Cu6SeS3 (R3)

Cu6SeS3 was modelled from Pd3S2 (R32) by replacing Pd by Cu, then replacing 25% of the S by Se in an ordered pattern.

Structure relaxed by r2SCAN in a DFT program. Relaxed separately: PBEsol and the machine-learned potential MACE-MPA-0.

Computing times, on virtual CPUs of a shared AMD EPYC server
Method | k-points | One run
r2SCAN | 6×6×6 | 75 s on 1 CPU
PBEsol | 6×6×6 | 65 s on 1 CPU
MACE-MPA-0 | n/a | under 1 s on 1 CPU
One run is the wall time to compute the 10-atom cell from scratch, at fixed geometry with those k-points, plus any analysis of its bands, orbitals and charges, which differs between methods.

The formation energy's elemental references include the S8 molecule. The density of states is a broadened average over interpolated bands, and can be 20% or more from the value at the Fermi level itself.

The crystal is trigonal (R3). Its primitive cell in POSCAR format:
Cu6SeS3
1.0
-6.0143 0 0
3.0072 -5.2086 0
3.0072 -1.7362 4.9516
Se S Cu
1 3 6
Direct
0.1312 0.8688 0.3935
0.626 0.374 0.8779
0.3725 0.6275 0.1175
0.8759 0.1241 0.6277
0.7387 0.481 0.4969
0.2621 0.0027 0.9976
0.519 0.7608 0.4969
0.9973 0.2618 0.9976
0.2392 0.2613 0.4969
0.7382 0.7379 0.9976

At 0 K, r2SCAN finds no imaginary vibration at the zone centre. Its r2SCAN energy of mixing from Cu3S2 and Cu3Se2 in the R32 structure is +4 meV/atom.

Formation energy (eV/atom): r2SCAN gives −0.208, PBEsol gives −0.156, MACE-MPA-0 gives −0.144
Volume per atom (Å³): r2SCAN gives 15.51, PBEsol gives 14.94, MACE-MPA-0 gives 16.10
Bulk modulus (GPa): PBEsol gives 91, MACE-MPA-0 gives 59
Density of states within 0.4 eV of E_F (states/eV per atom): r2SCAN gives 0.70, PBEsol gives 0.69
Shear modulus (GPa): PBEsol gives 22, MACE-MPA-0 gives 21
Debye temperature from elasticity (K): PBEsol gives 259, MACE-MPA-0 gives 251

It has no band gap in r2SCAN, and the states at the Fermi level are mainly Cu d and S p.